Relaxed structures: Ta5Si3N

The amount of V in Ta5Si3N was varied, by putting it in place of one Ta atom (17-fold site) in cells of 36 and 18 atoms. In each cell the atoms and the lattice relaxed.

Ta5Si3N (P63/mcm), relaxed in HSE06:
{"group": "P6_3/mcm", "cell": {"a": 7.42, "c": 5.391}, "sites": [["N", "2b", 0, 0, 0], ["Si", "6g", 0, 0.4053, 0.75], ["Ta", "4d", "1/3", "2/3", 0], ["Ta", "6g", 0, 0.2336, 0.25]]}

V substituting for Ta (17-fold site) in Ta5Si3N (P63/mcm), 5% V, relaxed in r2SCAN:
{"group": "Amm2", "cell": {"a": 10.742, "b": 12.851, "c": 7.421}, "sites": [["N", "4c", 0.1242, 0, 0.0011], ["N", "4c", 0.3746, 0, 0.0003], ["Si", "2a", 0, 0, 0.5868], ["Si", "2b", 0.5, 0, 0.5948], ["Si", "4c", 0.248, 0, 0.4052], ["Si", "4d", 0, 0.1993, 0.2043], ["Si", "4e", 0.5, 0.2025, 0.2028], ["Si", "8f", 0.2504, 0.2026, 0.7978], ["Ta", "2b", 0.5, 0, 0.235], ["Ta", "4c", 0.2498, 0, 0.7641], ["Ta", "4d", 0, 0.1164, 0.8834], ["Ta", "4e", 0.5, 0.1177, 0.8827], ["Ta", "8f", 0.1248, 0.1675, 0.5013], ["Ta", "8f", 0.2478, 0.117, 0.1183], ["Ta", "8f", 0.3749, 0.1665, 0.5001], ["V", "2a", 0, 0, 0.2259]]}

V substituting for Ta (17-fold site) in Ta5Si3N (P63/mcm), 5% V, relaxed in PBEsol:
{"group": "Amm2", "cell": {"a": 10.692, "b": 12.812, "c": 7.397}, "sites": [["N", "4c", 0.1255, 0, 0.0003], ["N", "4c", 0.3761, 0, 0.0017], ["Si", "2a", 0, 0, 0.5946], ["Si", "2b", 0.5, 0, 0.5862], ["Si", "4c", 0.252, 0, 0.4055], ["Si", "4d", 0, 0.2027, 0.2029], ["Si", "4e", 0.5, 0.1992, 0.2042], ["Si", "8f", 0.2497, 0.2027, 0.7977], ["Ta", "2a", 0, 0, 0.2346], ["Ta", "4c", 0.2504, 0, 0.7646], ["Ta", "4d", 0, 0.1174, 0.883], ["Ta", "4e", 0.5, 0.1163, 0.8834], ["Ta", "8f", 0.1251, 0.1665, 0.5001], ["Ta", "8f", 0.2521, 0.1168, 0.1181], ["Ta", "8f", 0.3752, 0.1675, 0.5013], ["V", "2b", 0.5, 0, 0.2248]]}

V substituting for Ta (17-fold site) in Ta5Si3N (P63/mcm), 5% V, relaxed in HSE06:
{"group": "Amm2", "cell": {"a": 10.773, "b": 12.816, "c": 7.402}, "sites": [["N", "4c", 0.1243, 0, 0.0008], ["N", "4c", 0.3746, 0, 0.0004], ["Si", "2a", 0, 0, 0.5867], ["Si", "2b", 0.5, 0, 0.5947], ["Si", "4c", 0.248, 0, 0.4052], ["Si", "4d", 0, 0.1988, 0.2045], ["Si", "4e", 0.5, 0.2025, 0.2029], ["Si", "8f", 0.2505, 0.2025, 0.7979], ["Ta", "2b", 0.5, 0, 0.2335], ["Ta", "4c", 0.25, 0, 0.7656], ["Ta", "4d", 0, 0.1156, 0.8843], ["Ta", "4e", 0.5, 0.1171, 0.8835], ["Ta", "8f", 0.1248, 0.1675, 0.5013], ["Ta", "8f", 0.2477, 0.1164, 0.1177], ["Ta", "8f", 0.3749, 0.1665, 0.5002], ["V", "2a", 0, 0, 0.2224]]}

V substituting for Ta (17-fold site) in Ta5Si3N (P63/mcm), 10% V, relaxed in r2SCAN:
18
Lattice="0 0 -5.3658 3.7025 -6.4081 0 -3.7025 -6.4081 0" pbc="T T T"
Ta 0.01 -8.554 -5.364
N -3.692 -6.408 -5.361
Ta 0.01 -4.263 -5.364
Ta -0.861 -11.322 -4.024
Si -2.188 -8.96 -4.024
V -2.029 -6.408 -4.024
Si 0.643 -6.408 -4.024
Si -2.188 -3.857 -4.024
Ta -0.861 -1.494 -4.024
Ta 0.01 -8.554 -2.684
N -3.692 -6.408 -2.688
Ta 0.01 -4.263 -2.684
Si -1.495 -10.221 -1.341
Ta -2.821 -7.901 -1.341
Si -0.703 -6.408 -1.341
Ta 1.948 -6.408 -1.341
Ta -2.821 -4.915 -1.341
Si -1.495 -2.595 -1.341

V substituting for Ta (17-fold site) in Ta5Si3N (P63/mcm), 10% V, relaxed in PBEsol:
18
Lattice="0 0 -5.3401 3.6899 -6.3897 0 -3.6899 -6.3897 0" pbc="T T T"
Ta 0.01 -8.529 -5.339
N -3.675 -6.39 -5.333
Ta 0.01 -4.25 -5.339
Ta -0.858 -11.291 -4.005
Si -2.182 -8.933 -4.005
V -2.029 -6.39 -4.005
Si 0.637 -6.39 -4.005
Si -2.182 -3.846 -4.005
Ta -0.858 -1.488 -4.005
Ta 0.01 -8.529 -2.672
N -3.675 -6.39 -2.677
Ta 0.01 -4.25 -2.672
Si -1.491 -10.19 -1.335
Ta -2.813 -7.877 -1.335
Si -0.697 -6.39 -1.335
Ta 1.946 -6.39 -1.335
Ta -2.813 -4.903 -1.335
Si -1.491 -2.589 -1.335

V substituting for Ta (17-fold site) in Ta5Si3N (P63/mcm), 10% V, relaxed in HSE06:
18
Lattice="0 0 -5.3824 3.6921 -6.3885 0 -3.6921 -6.3885 0" pbc="T T T"
Ta 0.011 -8.528 -5.381
N -3.683 -6.388 -5.378
Ta 0.011 -4.249 -5.381
Ta -0.853 -11.296 -4.037
Si -2.18 -8.926 -4.037
V -2.049 -6.388 -4.037
Si 0.64 -6.388 -4.037
Si -2.18 -3.851 -4.037
Ta -0.853 -1.481 -4.037
Ta 0.011 -8.528 -2.692
N -3.683 -6.388 -2.696
Ta 0.011 -4.249 -2.692
Si -1.489 -10.191 -1.346
Ta -2.817 -7.871 -1.346
Si -0.7 -6.388 -1.346
Ta 1.955 -6.388 -1.346
Ta -2.817 -4.906 -1.346
Si -1.489 -2.585 -1.346
